Relaxed structures: Hf2ZrTi2N5

In Hf2ZrTi2N5, a fraction x of the Ti atoms was replaced by W. Every composition used one cell of 10 atoms with 2 of these sites, and the atoms and the lattice relaxed.

Hf2ZrTi2N5 (Imm2), relaxed in r2SCAN (VASP):
{"group": "Imm2", "cell": {"a": 3.136, "b": 4.448, "c": 15.636}, "sites": [["Hf", "2a", 0, 0, 0.2056], ["Hf", "2a", 0, 0, 0.5994], ["N", "2b", 0, 0.5, 0.2018], ["N", "2b", 0, 0.5, 0.3935], ["N", "2b", 0, 0.5, 0.6031], ["N", "2b", 0, 0.5, 0.803], ["N", "2b", 0, 0.5, 0.998], ["Ti", "2a", 0, 0, 0.3977], ["Ti", "2a", 0, 0, 0.8033], ["Zr", "2a", 0, 0, 0.9945]]}

Hf2ZrTi2N5 (Imm2), relaxed in LDA (SIESTA):
{"group": "Imm2", "cell": {"a": 3.096, "b": 4.396, "c": 15.458}, "sites": [["Hf", "2a", 0, 0, 0.2054], ["Hf", "2a", 0, 0, 0.5997], ["N", "2b", 0, 0.5, 0.203], ["N", "2b", 0, 0.5, 0.3931], ["N", "2b", 0, 0.5, 0.6025], ["N", "2b", 0, 0.5, 0.8043], ["N", "2b", 0, 0.5, 0.9968], ["Ti", "2a", 0, 0, 0.3978], ["Ti", "2a", 0, 0, 0.8026], ["Zr", "2a", 0, 0, 0.9949]]}

Hf2ZrTiWN5 (Imm2), unstable to distortion according to a learned potential, relaxed in PBEsol (VASP):
{"group": "Imm2", "cell": {"a": 3.116, "b": 4.421, "c": 15.595}, "sites": [["Hf", "2a", 0, 0, 0.2072], ["Hf", "2a", 0, 0, 0.5983], ["N", "2b", 0, 0.5, 0.1987], ["N", "2b", 0, 0.5, 0.393], ["N", "2b", 0, 0.5, 0.6031], ["N", "2b", 0, 0.5, 0.808], ["N", "2b", 0, 0.5, 0.9975], ["Ti", "2a", 0, 0, 0.4017], ["W", "2a", 0, 0, 0.7975], ["Zr", "2a", 0, 0, 0.9949]]}

Hf2ZrTiWN5 (Imm2), unstable to distortion according to a learned potential, relaxed in LDA (SIESTA):
{"group": "Imm2", "cell": {"a": 3.101, "b": 4.398, "c": 15.524}, "sites": [["Hf", "2a", 0, 0, 0.2072], ["Hf", "2a", 0, 0, 0.5982], ["N", "2b", 0, 0.5, 0.1988], ["N", "2b", 0, 0.5, 0.3928], ["N", "2b", 0, 0.5, 0.6032], ["N", "2b", 0, 0.5, 0.8083], ["N", "2b", 0, 0.5, 0.9973], ["Ti", "2a", 0, 0, 0.4018], ["W", "2a", 0, 0, 0.7973], ["Zr", "2a", 0, 0, 0.9951]]}

Hf2ZrW2N5 (Imm2), unstable to distortion according to a learned potential, relaxed in PBEsol (VASP):
{"group": "Imm2", "cell": {"a": 3.109, "b": 4.394, "c": 15.882}, "sites": [["Hf", "2a", 0, 0, 0.2083], ["Hf", "2a", 0, 0, 0.6001], ["N", "2b", 0, 0.5, 0.005], ["N", "2b", 0, 0.5, 0.1948], ["N", "2b", 0, 0.5, 0.3852], ["N", "2b", 0, 0.5, 0.6027], ["N", "2b", 0, 0.5, 0.8125], ["W", "2a", 0, 0, 0.4111], ["W", "2a", 0, 0, 0.7887], ["Zr", "2a", 0, 0, 0.9915]]}

Hf2ZrW2N5 (Imm2), unstable to distortion according to a learned potential, relaxed in LDA (SIESTA):
{"group": "Imm2", "cell": {"a": 3.097, "b": 4.373, "c": 15.8}, "sites": [["Hf", "2a", 0, 0, 0.2082], ["Hf", "2a", 0, 0, 0.6002], ["N", "2b", 0, 0.5, 0.0048], ["N", "2b", 0, 0.5, 0.1949], ["N", "2b", 0, 0.5, 0.3851], ["N", "2b", 0, 0.5, 0.6027], ["N", "2b", 0, 0.5, 0.8126], ["W", "2a", 0, 0, 0.4111], ["W", "2a", 0, 0, 0.7884], ["Zr", "2a", 0, 0, 0.992]]}
